Relaxed structures: GaN

Biaxial strain was applied to GaN in the (0001) plane. Positive strain is tensile. The atoms and the rest of the lattice relaxed, so that the only stress is the imposed one.

GaN (P63mc), relaxed in SCAN (VASP):
{"group": "P6_3mc", "cell": {"a": 3.187, "c": 5.183}, "sites": [["Ga", "2b", "1/3", "2/3", 0.9989], ["N", "2b", "1/3", "2/3", 0.3761]]}

GaN (P63mc), -1% biaxial strain in the (0001) plane, relaxed in PBE (GPAW):
{"group": "P6_3mc", "cell": {"a": 3.223, "c": 5.324}, "sites": [["Ga", "2b", "1/3", "2/3", 0.0004], ["N", "2b", "1/3", "2/3", 0.3746]]}

GaN (P63mc), -1% biaxial strain in the (0001) plane, relaxed in SCAN (VASP):
{"group": "P6_3mc", "cell": {"a": 3.155, "c": 5.203}, "sites": [["Ga", "2b", "1/3", "2/3", 0.9998], ["N", "2b", "1/3", "2/3", 0.3752]]}

GaN (P63mc), -2% biaxial strain in the (0001) plane, relaxed in PBE (GPAW):
{"group": "P6_3mc", "cell": {"a": 3.19, "c": 5.353}, "sites": [["Ga", "2b", "1/3", "2/3", 0.0018], ["N", "2b", "1/3", "2/3", 0.3732]]}

GaN (P63mc), -2% biaxial strain in the (0001) plane, relaxed in SCAN (VASP):
{"group": "P6_3mc", "cell": {"a": 3.123, "c": 5.241}, "sites": [["Ga", "2b", "1/3", "2/3", 0.0021], ["N", "2b", "1/3", "2/3", 0.3729]]}

GaN (P63mc), -3% biaxial strain in the (0001) plane, relaxed in PBEsol (Quantum ESPRESSO) (doubtful):
{"group": "P6_3mc", "cell": {"a": 3.087, "c": 5.265}, "sites": [["Ga", "2b", "1/3", "2/3", 0.0034], ["N", "2b", "1/3", "2/3", 0.3716]]}

GaN (P63mc), -3% biaxial strain in the (0001) plane, relaxed in PBE (GPAW):
{"group": "P6_3mc", "cell": {"a": 3.158, "c": 5.383}, "sites": [["Ga", "2b", "1/3", "2/3", 0.0032], ["N", "2b", "1/3", "2/3", 0.3718]]}

GaN (P63mc), -3% biaxial strain in the (0001) plane, relaxed in SCAN (VASP):
{"group": "P6_3mc", "cell": {"a": 3.091, "c": 5.263}, "sites": [["Ga", "2b", "1/3", "2/3", 0.0031], ["N", "2b", "1/3", "2/3", 0.3719]]}

GaN (P63mc), -3% biaxial strain in the (0001) plane, other dimensions held, relaxed in PBEsol (Quantum ESPRESSO) (doubtful):
{"group": "P6_3mc", "cell": {"a": 3.087, "c": 5.186}, "sites": [["Ga", "2b", "1/3", "2/3", 0.0022], ["N", "2b", "1/3", "2/3", 0.3728]]}

GaN (P63mc), -3% biaxial strain in the (0001) plane, other dimensions held, relaxed in PBE (GPAW):
{"group": "P6_3mc", "cell": {"a": 3.158, "c": 5.295}, "sites": [["Ga", "2b", "1/3", "2/3", 0.002], ["N", "2b", "1/3", "2/3", 0.373]]}

GaN (P63mc), -3% biaxial strain in the (0001) plane, other dimensions held, relaxed in SCAN (VASP):
{"group": "P6_3mc", "cell": {"a": 3.091, "c": 5.183}, "sites": [["Ga", "2b", "1/3", "2/3", 0.0018], ["N", "2b", "1/3", "2/3", 0.3732]]}
